Relaxed structures: VCoNi3Si7

In VCoNi3Si7, one Si atom in 14 (site 3 of 5) was replaced by Ga, As or Sb. All runs used one cell of 24 atoms, in which the atoms and the lattice relaxed.

VCoNi3Si7 (Amm2), relaxed in r2SCAN:
{"group": "Amm2", "cell": {"a": 3.77, "b": 7.623, "c": 10.795}, "sites": [["Co", "2b", 0.5, 0, 0.5004], ["Ni", "2b", 0.5, 0, 0.9997], ["Ni", "4d", 0, 0.2467, 0.2496], ["Si", "2a", 0, 0, 0.124], ["Si", "2a", 0, 0, 0.3784], ["Si", "2a", 0, 0, 0.6254], ["Si", "4e", 0.5, 0.2462, 0.623], ["Si", "4e", 0.5, 0.2465, 0.3767], ["V", "2a", 0, 0, 0.8734]]}

VCoNi3Si7 (Amm2), relaxed in PBEsol:
{"group": "Amm2", "cell": {"a": 3.761, "b": 7.619, "c": 10.804}, "sites": [["Co", "2b", 0.5, 0, 0.5006], ["Ni", "2b", 0.5, 0, 0.9997], ["Ni", "4d", 0, 0.2459, 0.2495], ["Si", "2a", 0, 0, 0.1231], ["Si", "2a", 0, 0, 0.3785], ["Si", "2a", 0, 0, 0.6268], ["Si", "4e", 0.5, 0.2465, 0.6228], ["Si", "4e", 0.5, 0.248, 0.3767], ["V", "2a", 0, 0, 0.8733]]}

VCoNi3Si7 (Amm2), relaxed in r2SCAN+SOC:
{"group": "Amm2", "cell": {"a": 3.771, "b": 7.624, "c": 10.791}, "sites": [["Co", "2b", 0.5, 0, 0.5003], ["Ni", "2b", 0.5, 0, 0.9997], ["Ni", "4d", 0, 0.2468, 0.2497], ["Si", "2a", 0, 0, 0.1241], ["Si", "2a", 0, 0, 0.3783], ["Si", "2a", 0, 0, 0.6254], ["Si", "4e", 0.5, 0.2462, 0.623], ["Si", "4e", 0.5, 0.2465, 0.3767], ["V", "2a", 0, 0, 0.8735]]}

VCoNi3Si7 (Amm2), relaxed in HSE06:
{"group": "Amm2", "cell": {"a": 3.766, "b": 7.602, "c": 10.745}, "sites": [["Co", "2b", 0.5, 0, 0.5001], ["Ni", "2b", 0.5, 0, 0.9993], ["Ni", "4d", 0, 0.2469, 0.2497], ["Si", "2a", 0, 0, 0.1238], ["Si", "2a", 0, 0, 0.3789], ["Si", "2a", 0, 0, 0.6252], ["Si", "4e", 0.5, 0.2455, 0.6233], ["Si", "4e", 0.5, 0.2465, 0.3767], ["V", "2a", 0, 0, 0.8733]]}

VCoNi3Si7 (Amm2), relaxed in HSE12s:
{"group": "Amm2", "cell": {"a": 3.748, "b": 7.592, "c": 10.721}, "sites": [["Co", "2b", 0.5, 0, 0.4997], ["Ni", "2b", 0.5, 0, 0.9997], ["Ni", "4d", 0, 0.2466, 0.2497], ["Si", "2a", 0, 0, 0.1241], ["Si", "2a", 0, 0, 0.3782], ["Si", "2a", 0, 0, 0.6257], ["Si", "4e", 0.5, 0.2453, 0.623], ["Si", "4e", 0.5, 0.2465, 0.3771], ["V", "2a", 0, 0, 0.873]]}

Ga substituting for Si (site 3 of 5) in VCoNi3Si7 (Amm2), 1 in 14, relaxed in r2SCAN:
24
Lattice="-7.5432 0 0 3.7716 -3.8307 5.4144 -3.7716 3.8307 5.4144" pbc="T T T"
Si -3.772 0 1.345
Ga 0 0 1.365
Ni -3.772 -1.898 2.701
Ni -3.772 1.898 2.701
Si -5.656 -1.89 4.085
Si -1.887 -1.89 4.085
Si -3.772 0 4.084
Si 0 0 4.072
Si -5.656 1.89 4.085
Si -1.887 1.89 4.085
Co -5.656 0 5.41
Co -1.888 0 5.41
Si -5.645 -1.891 6.739
Si -1.899 -1.891 6.739
Si -5.645 1.891 6.739
Si -1.899 1.891 6.739
Si -3.772 0 6.775
Si 0 0 6.764
Ni -3.772 -1.88 8.158
Ni -3.772 1.88 8.158
V -3.772 0 9.479
V 0 0 9.46
Ni -5.629 0 10.797
Ni -1.914 0 10.797

Ga substituting for Si (site 3 of 5) in VCoNi3Si7 (Amm2), 1 in 14, relaxed in PBEsol:
24
Lattice="-7.5319 0 0 3.766 -3.8259 5.4134 -3.766 3.8259 5.4134" pbc="T T T"
Si -3.766 0 1.336
Ga 0 0 1.357
Ni -3.766 -1.89 2.698
Ni -3.766 1.89 2.698
Si -5.646 -1.897 4.084
Si -1.886 -1.897 4.084
Si -3.766 0 4.087
Si 0 0 4.075
Si -5.646 1.897 4.084
Si -1.886 1.897 4.084
Co -5.647 0 5.411
Co -1.885 0 5.411
Si -5.636 -1.891 6.737
Si -1.896 -1.891 6.737
Si -5.636 1.891 6.737
Si -1.896 1.891 6.737
Si -3.766 0 6.783
Si 0 0 6.771
Ni -3.766 -1.883 8.156
Ni -3.766 1.883 8.156
V -3.766 0 9.477
V 0 0 9.456
Ni -5.622 0 10.795
Ni -1.91 0 10.795

Ga substituting for Si (site 3 of 5) in VCoNi3Si7 (Amm2), 1 in 14, relaxed in HSE06:
24
Lattice="-7.5113 0 0 3.7557 -3.8289 5.3981 -3.7557 3.8289 5.3981" pbc="T T T"
Si -3.756 0 1.343
Ga 0 0 1.368
Ni -3.756 -1.901 2.693
Ni -3.756 1.901 2.693
Si -5.632 -1.889 4.079
Si -1.879 -1.889 4.079
Si -3.756 0 4.065
Si 0 0 4.055
Si -5.632 1.889 4.079
Si -1.879 1.889 4.079
Co -5.631 0 5.388
Co -1.88 0 5.388
Si -5.62 -1.884 6.714
Si -1.892 -1.884 6.714
Si 0 0 6.747
Si -5.62 1.884 6.714
Si -1.892 1.884 6.714
Si -3.756 0 6.758
Ni -3.756 -1.873 8.136
Ni -3.756 1.873 8.136
V 0 0 9.429
V -3.756 0 9.451
Ni -5.606 0 10.763
Ni -1.905 0 10.763

Ga substituting for Si (site 3 of 5) in VCoNi3Si7 (Amm2), 1 in 14, relaxed in HSE12s:
24
Lattice="-7.4923 0 0 3.7461 -3.8222 5.3774 -3.7461 3.8222 5.3774" pbc="T T T"
Si -3.746 0 1.342
Ga 0 0 1.367
Ni -3.746 -1.898 2.684
Ni -3.746 1.898 2.684
Si -3.746 0 4.046
Si 0 0 4.039
Si -5.619 -1.883 4.066
Si -1.873 -1.883 4.066
Si -5.619 1.883 4.066
Si -1.873 1.883 4.066
Co -5.617 0 5.364
Co -1.875 0 5.364
Si -5.607 -1.879 6.688
Si -1.886 -1.879 6.688
Si -3.746 0 6.726
Si 0 0 6.719
Si -5.607 1.879 6.688
Si -1.886 1.879 6.688
Ni -3.746 -1.868 8.105
Ni -3.746 1.868 8.105
V -3.746 0 9.414
V 0 0 9.392
Ni -5.593 0 10.723
Ni -1.899 0 10.723

As substituting for Si (site 3 of 5) in VCoNi3Si7 (Amm2), 1 in 14, relaxed in r2SCAN:
24
Lattice="-7.634 0 0 3.817 -3.8317 5.3892 -3.817 3.8317 5.3892" pbc="T T T"
Si -3.817 0 1.347
As 0 0 1.29
Ni -3.817 -1.892 2.707
Ni 0 -1.893 2.693
Ni -7.634 1.893 2.693
Ni -3.817 1.892 2.707
Si -5.728 -1.892 4.049
Si -1.906 -1.892 4.049
Si -5.728 1.892 4.049
Si -1.906 1.892 4.049
Si -3.817 0 4.088
Si 0 0 4.135
Co -5.727 0 5.386
Co -1.907 0 5.386
Si -5.769 -1.849 6.73
Si -1.865 -1.849 6.73
Si -3.817 0 6.728
Si 0 0 6.746
Si -5.769 1.849 6.73
Si -1.865 1.849 6.73
V -3.817 0 9.397
V 0 0 9.413
Ni -5.681 0 10.754
Ni -1.953 0 10.754

As substituting for Si (site 3 of 5) in VCoNi3Si7 (Amm2), 1 in 14, relaxed in PBEsol:
24
Lattice="-7.6139 0 0 3.807 -3.829 5.3925 -3.807 3.829 5.3925" pbc="T T T"
Si -3.807 0 1.339
As 0 0 1.285
Ni -3.807 -1.885 2.708
Ni 0 -1.89 2.695
Ni -7.614 1.89 2.695
Ni -3.807 1.885 2.708
Si -5.713 -1.902 4.053
Si -1.901 -1.902 4.053
Si -3.807 0 4.089
Si 0 0 4.134
Si -5.713 1.902 4.053
Si -1.901 1.902 4.053
Co -5.711 0 5.389
Co -1.903 0 5.389
Si -5.75 -1.851 6.73
Si -1.864 -1.851 6.73
Si -3.807 0 6.744
Si -5.75 1.851 6.73
Si -1.864 1.851 6.73
Si 0 0 6.763
V -3.807 0 9.404
V 0 0 9.419
Ni -5.667 0 10.762
Ni -1.947 0 10.762

As substituting for Si (site 3 of 5) in VCoNi3Si7 (Amm2), 1 in 14, relaxed in HSE06:
24
Lattice="-7.6108 0 0 3.8054 -3.8126 5.383 -3.8054 3.8126 5.383" pbc="T T T"
Si -3.805 0 1.336
As 0 0 1.273
Ni -3.805 -1.877 2.705
Ni 0 -1.865 2.688
Ni -7.611 1.865 2.688
Ni -3.805 1.877 2.705
Si -5.711 -1.881 4.044
Si -1.9 -1.881 4.044
Si -5.711 1.881 4.044
Si -1.9 1.881 4.044
Si -3.805 0 4.095
Si 0 0 4.141
Co -5.708 0 5.384
Co -1.902 0 5.384
Si -5.75 -1.838 6.727
Si -1.861 -1.838 6.727
Si -3.805 0 6.729
Si 0 0 6.743
Si -5.75 1.838 6.727
Si -1.861 1.838 6.727
V -3.805 0 9.372
V 0 0 9.393
Ni -5.664 0 10.735
Ni -1.947 0 10.735

As substituting for Si (site 3 of 5) in VCoNi3Si7 (Amm2), 1 in 14, relaxed in HSE12s:
24
Lattice="-7.5718 0 0 3.7859 -3.7926 5.3879 -3.7859 3.7926 5.3879" pbc="T T T"
Si -3.786 0 1.328
As 0 0 1.256
Ni -3.786 -1.855 2.705
Ni 0 -1.831 2.686
Ni -7.572 1.831 2.686
Ni -3.786 1.855 2.705
Si -5.681 -1.867 4.047
Si -1.891 -1.867 4.047
Si -5.681 1.867 4.047
Si -1.891 1.867 4.047
Si -3.786 0 4.11
Si 0 0 4.155
Co -5.678 0 5.4
Co -1.894 0 5.4
Si -5.72 -1.834 6.736
Si -1.851 -1.834 6.736
Si -3.786 0 6.75
Si -5.72 1.834 6.736
Si -1.851 1.834 6.736
Si 0 0 6.754
V -3.786 0 9.365
V 0 0 9.39
Ni -5.634 0 10.744
Ni -1.937 0 10.744

Sb substituting for Si (site 3 of 5) in VCoNi3Si7 (Amm2), 1 in 14, relaxed in r2SCAN:
24
Lattice="-7.6624 0 0 3.8312 -3.8615 5.4439 -3.8312 3.8615 5.4439" pbc="T T T"
Si -3.831 0 1.349
Sb 0 0 1.331
Ni -3.831 -1.896 2.723
Ni -3.831 1.896 2.723
Si -5.739 -1.914 4.098
Si -1.923 -1.914 4.098
Si -3.831 0 4.124
Si -5.739 1.914 4.098
Si -1.923 1.914 4.098
Si 0 0 4.189
Co -5.747 0 5.438
Co -1.916 0 5.438
Si -5.805 -1.84 6.798
Si -1.857 -1.84 6.798
Si -3.831 0 6.798
Si 0 0 6.81
Si -5.805 1.84 6.798
Si -1.857 1.84 6.798
Ni -3.831 -1.894 8.206
Ni -3.831 1.894 8.206
V -3.831 0 9.502
V 0 0 9.459
Ni -5.668 0 10.831
Ni -1.994 0 10.831

Sb substituting for Si (site 3 of 5) in VCoNi3Si7 (Amm2), 1 in 14, relaxed in PBEsol:
24
Lattice="-7.6478 0 0 3.8239 -3.8587 5.4427 -3.8239 3.8587 5.4427" pbc="T T T"
Si -3.824 0 1.342
Sb 0 0 1.323
Ni -3.824 -1.889 2.723
Ni -3.824 1.889 2.723
Si -5.728 -1.921 4.097
Si -1.92 -1.921 4.097
Si -3.824 0 4.125
Si -5.728 1.921 4.097
Si -1.92 1.921 4.097
Si 0 0 4.187
Co -5.735 0 5.437
Co -1.913 0 5.437
Si -5.794 -1.841 6.794
Si -1.854 -1.841 6.794
Si -3.824 0 6.808
Si 0 0 6.822
Si -5.794 1.841 6.794
Si -1.854 1.841 6.794
Ni -3.824 -1.896 8.204
Ni -3.824 1.896 8.204
V -3.824 0 9.498
V 0 0 9.459
Ni -5.656 0 10.828
Ni -1.992 0 10.828

Sb substituting for Si (site 3 of 5) in VCoNi3Si7 (Amm2), 1 in 14, relaxed in r2SCAN+SOC:
24
Lattice="-7.6625 0 0 3.8312 -3.8618 5.443 -3.8312 3.8618 5.443" pbc="T T T"
Si -3.831 0 1.349
Sb 0 0 1.33
Ni -3.831 -1.896 2.722
Ni -3.831 1.896 2.722
Si -5.739 -1.914 4.098
Si -1.924 -1.914 4.098
Si -3.831 0 4.123
Si -5.739 1.914 4.098
Si -1.924 1.914 4.098
Si 0 0 4.188
Co -5.747 0 5.437
Co -1.916 0 5.437
Si -5.805 -1.84 6.797
Si -1.857 -1.84 6.797
Si -3.831 0 6.797
Si 0 0 6.809
Si -5.805 1.84 6.797
Si -1.857 1.84 6.797
Ni -3.831 -1.893 8.205
Ni -3.831 1.893 8.205
V -3.831 0 9.5
V 0 0 9.457
Ni -5.668 0 10.829
Ni -1.995 0 10.829

Sb substituting for Si (site 3 of 5) in VCoNi3Si7 (Amm2), 1 in 14, relaxed in HSE06:
24
Lattice="-7.6389 0 0 3.8194 -3.8439 5.4378 -3.8194 3.8439 5.4378" pbc="T T T"
Si -3.819 0 1.335
Sb 0 0 1.318
Ni -3.819 -1.881 2.72
Ni -3.819 1.881 2.72
Ni 0 -1.949 2.759
Ni -7.639 1.949 2.759
Si -5.72 -1.902 4.095
Si -1.919 -1.902 4.095
Si -3.819 0 4.132
Si -5.72 1.902 4.095
Si -1.919 1.902 4.095
Si 0 0 4.189
Co -5.729 0 5.435
Co -1.91 0 5.435
Si -5.785 -1.827 6.797
Si -1.854 -1.827 6.797
Si -3.819 0 6.795
Si 0 0 6.804
Si -5.785 1.827 6.797
Si -1.854 1.827 6.797
V 0 0 9.439
V -3.819 0 9.482
Ni -5.655 0 10.809
Ni -1.984 0 10.809

Sb substituting for Si (site 3 of 5) in VCoNi3Si7 (Amm2), 1 in 14, relaxed in HSE12s:
24
Lattice="-7.6087 0 0 3.8043 -3.8284 5.433 -3.8043 3.8284 5.433" pbc="T T T"
Si -3.804 0 1.327
Sb 0 0 1.307
Ni -3.804 -1.866 2.715
Ni -3.804 1.866 2.715
Ni 0 -1.932 2.755
Ni -7.609 1.932 2.755
Si -5.696 -1.891 4.093
Si -1.912 -1.891 4.093
Si -3.804 0 4.134
Si -5.696 1.891 4.093
Si -1.912 1.891 4.093
Si 0 0 4.185
Co -5.707 0 5.434
Co -1.901 0 5.434
Si -5.762 -1.821 6.794
Si -1.847 -1.821 6.794
Si -3.804 0 6.795
Si 0 0 6.798
Si -5.762 1.821 6.794
Si -1.847 1.821 6.794
V 0 0 9.424
V -3.804 0 9.465
Ni -5.631 0 10.799
Ni -1.978 0 10.799
